Monoclinic WMoSi4 from first principles

The starting structure is that of WSi2 (I4/mmm), with half of the W replaced by Mo in one ordered arrangement.

Method
The geometry is from PBE (Quantum ESPRESSO, 50 Ry cutoff) under symmetry constraints. Values from the machine-learned potential SevenNet-0 follow a separate relaxation.

Computing times, on virtual CPUs of a shared server
Method | k-points | One run
PBE (Quantum ESPRESSO) | 13×13×7 | 3.3 min on 8 CPUs
SevenNet-0 | n/a | under 1 s on 1 CPU
One run is the wall time to compute the 6-atom cell from scratch, at fixed geometry with those k-points, plus any analysis of its bands, orbitals and charges, which differs between methods.

The density of states is a broadened average over interpolated bands, and can be 20% or more from the value at the Fermi level itself.

Properties
Property | PBE | SevenNet-0
Formation energy (eV/atom) | −0.415 | −0.493
Volume per atom (Å³) | 13.61 | 13.68
Bulk modulus (GPa) | n/a | 213
Density of states at E_F (states/eV per atom) | 0.09 | n/a

It has no band gap in PBE, and the states at the Fermi level are mainly Mo d and W d.

Stability
At 0 K, SevenNet-0 finds no imaginary vibration in a supercell of 48 atoms.

Structure
data_WMoSi4
_symmetry_space_group_name_H-M 'C2/m'
_symmetry_Int_Tables_number 12
_cell_length_a 8.501
_cell_length_b 3.222
_cell_length_c 6.443
_cell_angle_alpha 90
_cell_angle_beta 112.27
_cell_angle_gamma 90
loop_
_atom_site_label
_atom_site_fract_x
_atom_site_fract_y
_atom_site_fract_z
Si1 0.3347 0 0.1679
Si2 0.6652 0 0.3331
Mo1 0 0 0.5
W1 0 0 0